Relaxed structures: TiNiAl2

The outermost plane of Al on both faces of a (001) film of TiNiAl2 was replaced by Cu, Ge or Ag. The film has 16 atoms in its cell. They relaxed, at the in-plane lattice that an earlier step gave it.

A (001) film of TiNiAl2, about 12 Å thick (on the ordered crystal's own axes), relaxed in PBEsol:
16
Lattice="5.0187 0 0 -1.5553 3.6321 0 0 0 24.9279" pbc="T T F"
Al 3.358 1.438 6.552
Ni 1.683 2.87 7.643
Ti 0.559 0.239 7.864
Al 3.023 1.294 9.068
Al 0.409 2.324 9.597
Ni 1.694 0.725 10.907
Ti 2.9 3.391 10.928
Al 0.414 2.326 12.18
Al 3.05 1.306 12.748
Ti 0.564 0.241 14
Ni 1.77 2.907 14.021
Al 3.055 1.308 15.331
Al 0.441 2.338 15.86
Ti 2.905 3.393 17.064
Ni 1.78 0.762 17.284
Al 0.105 2.194 18.376

A (001) film of TiNiAl2, about 12 Å thick (on the ordered crystal's own axes), relaxed in r2SCAN:
16
Lattice="5.0187 0 0 -1.5553 3.6321 0 0 0 24.9279" pbc="T T F"
Al 3.328 1.425 6.532
Ni 1.673 2.865 7.614
Ti 0.558 0.239 7.827
Al 3.015 1.291 9.046
Al 0.411 2.325 9.583
Ni 1.698 0.727 10.9
Ti 2.898 3.39 10.916
Al 0.42 2.329 12.172
Al 3.043 1.303 12.756
Ti 0.565 0.242 14.012
Ni 1.765 2.905 14.028
Al 3.053 1.307 15.345
Al 0.449 2.341 15.882
Ti 2.905 3.393 17.101
Ni 1.791 0.767 17.314
Al 0.136 2.207 18.396

A (001) film of TiNiAl2, about 12 Å thick (on the ordered crystal's own axes), with Cu for the outermost Al, relaxed in PBEsol:
16
Lattice="5.0187 0 0 -1.5553 3.6321 0 0 0 24.8243" pbc="T T F"
Cu 3.295 1.411 6.615
Ni 1.603 2.836 7.679
Ti 0.554 0.237 7.813
Al 3.024 1.295 8.954
Al 0.362 2.304 9.587
Ni 1.7 0.728 10.845
Ti 2.881 3.383 10.817
Al 0.414 2.326 12.148
Al 3.05 1.306 12.676
Ti 0.583 0.249 14.008
Ni 1.763 2.904 13.98
Al 3.101 1.328 15.237
Al 0.439 2.337 15.871
Ti 2.909 3.395 17.011
Ni 1.86 0.797 17.146
Cu 0.169 2.221 18.209

A (001) film of TiNiAl2, about 12 Å thick (on the ordered crystal's own axes), with Cu for the outermost Al, relaxed in r2SCAN:
16
Lattice="5.0187 0 0 -1.5553 3.6321 0 0 0 24.8243" pbc="T T F"
Cu 3.237 1.386 6.57
Ni 1.589 2.829 7.657
Ti 0.554 0.237 7.792
Al 3.023 1.295 8.927
Al 0.368 2.307 9.578
Ni 1.708 0.731 10.835
Ti 2.88 3.382 10.807
Al 0.42 2.329 12.141
Al 3.044 1.303 12.683
Ti 0.583 0.25 14.018
Ni 1.755 2.901 13.989
Al 3.095 1.325 15.246
Al 0.44 2.337 15.897
Ti 2.909 3.395 17.033
Ni 1.874 0.803 17.168
Cu 0.227 2.246 18.254

A (001) film of TiNiAl2, about 12 Å thick (on the ordered crystal's own axes), with Ge for the outermost Al, relaxed in PBEsol:
16
Lattice="5.0187 0 0 -1.5553 3.6321 0 0 0 24.8243" pbc="T T F"
Ge 3.283 1.406 6.554
Ti 0.623 0.267 7.69
Ni 1.742 2.895 7.682
Al 3.053 1.307 9.029
Al 0.417 2.328 9.539
Ni 1.706 0.73 10.857
Ti 2.897 3.389 10.877
Al 0.414 2.326 12.121
Al 3.049 1.306 12.703
Ti 0.567 0.243 13.947
Ni 1.758 2.902 13.967
Al 3.046 1.304 15.286
Al 0.411 2.325 15.795
Ni 1.722 0.737 17.143
Ti 2.84 3.365 17.134
Ge 0.181 2.226 18.27

A (001) film of TiNiAl2, about 12 Å thick (on the ordered crystal's own axes), with Ge for the outermost Al, relaxed in r2SCAN:
16
Lattice="5.0187 0 0 -1.5553 3.6321 0 0 0 24.8243" pbc="T T F"
Ge 3.252 1.392 6.523
Ti 0.621 0.266 7.641
Ni 1.728 2.889 7.671
Al 3.04 1.302 9.001
Al 0.411 2.325 9.53
Ni 1.707 0.731 10.852
Ti 2.892 3.387 10.857
Al 0.42 2.329 12.118
Al 3.044 1.303 12.706
Ti 0.571 0.245 13.967
Ni 1.756 2.901 13.973
Al 3.052 1.307 15.294
Al 0.424 2.33 15.823
Ni 1.735 0.743 17.153
Ti 2.843 3.366 17.183
Ge 0.212 2.24 18.302

A (001) film of TiNiAl2, about 12 Å thick (on the ordered crystal's own axes), with Ag for the outermost Al, relaxed in PBEsol:
16
Lattice="5.0187 0 0 -1.5553 3.6321 0 0 0 24.8243" pbc="T T F"
Ag 3.34 1.43 6.375
Ni 1.515 2.798 7.68
Ti 0.561 0.24 7.841
Al 3.009 1.288 8.92
Al 0.334 2.292 9.609
Ni 1.694 0.725 10.839
Ti 2.866 3.376 10.792
Al 0.415 2.327 12.159
Al 3.049 1.305 12.665
Ti 0.597 0.256 14.032
Ni 1.77 2.907 13.986
Al 3.13 1.34 15.215
Al 0.454 2.344 15.905
Ti 2.902 3.392 16.984
Ni 1.948 0.834 17.144
Ag 0.124 2.202 18.449

A (001) film of TiNiAl2, about 12 Å thick (on the ordered crystal's own axes), with Ag for the outermost Al, relaxed in r2SCAN:
16
Lattice="5.0187 0 0 -1.5553 3.6321 0 0 0 24.8243" pbc="T T F"
Ag 3.3 1.413 6.312
Ni 1.518 2.799 7.662
Ti 0.563 0.241 7.821
Al 3.012 1.29 8.898
Al 0.345 2.297 9.597
Ni 1.703 0.729 10.83
Ti 2.868 3.377 10.787
Al 0.42 2.329 12.15
Al 3.043 1.303 12.675
Ti 0.595 0.255 14.038
Ni 1.76 2.903 13.995
Al 3.118 1.335 15.227
Al 0.451 2.342 15.927
Ti 2.9 3.391 17.003
Ni 1.945 0.833 17.163
Ag 0.164 2.219 18.513
